Pd3Au3Cu3InSn2 (P-1)

Pd3Au3Cu3InSn2 was derived from PdAuCuIn (Pmmm) by replacing 66.7% of the In by Sn in an ordered pattern.

The geometry is from PBEsol (420 eV cutoff) under symmetry constraints. Values from the hybrid HSE06, the machine-learned potential PET-MAD-S 1.6 and r2SCAN follow a separate relaxation.

Computing times, on virtual CPUs of a shared AMD EPYC server
Method | k-points | One run
PBEsol | 7×7×5 | 93 s on 2 CPUs
r2SCAN | 7×7×5 | 2.1 min on 2 CPUs
HSE06 | 7×7×5 | 82 s on 12 CPUs
PET-MAD-S 1.6 | n/a | under 1 s on 1 CPU
One run is the wall time to compute the 12-atom cell from scratch, at fixed geometry with those k-points, plus any analysis of its bands, orbitals and charges, which differs between methods.

HSE06 tends to make a metal's bands too wide and its moments too large, so a GGA is often nearer to measurement. The density of states is a broadened average over interpolated bands, and can be 20% or more from the value at the Fermi level itself.

The crystal is triclinic, P-1 (No. 2), with a = 5.527 Å, b = 5.673 Å, c = 6.918 Å, α = 86.4°, β = 88.9°, γ = 61.5°. Its sites are Cu 1e (1/2, 1/2, 0), 2i (0.167, 0.167, 0.334); Pd 1a (0, 0, 0), 2i (0.325, 0.336, 0.662); Sn 2i (0.170, 0.671, 0.331); In 1d (1/2, 0, 0); Au 1c (0, 1/2, 0), 2i (0.664, 0.169, 0.330).

At 0 K, PBEsol finds no imaginary vibration at the zone centre.

Property | PBEsol | HSE06 | PET-MAD-S 1.6 | r2SCAN
Formation energy (eV/atom) | −0.233 | −0.320 | −0.197 | −0.206
Volume per atom (Å³) | 15.85 | 16.33 | 16.25 | 16.19
Bulk modulus (GPa) | 151 | n/a | 120 | n/a
Density of states within 0.4 eV of E_F (states/eV per atom) | 0.40 | 0.31 | n/a | 0.38
Shear modulus (GPa) | 30 | n/a | 31 | n/a
Debye temperature from elasticity (K) | 208 | n/a | 211 | n/a

It has no band gap in PBEsol. It has none in HSE06 either.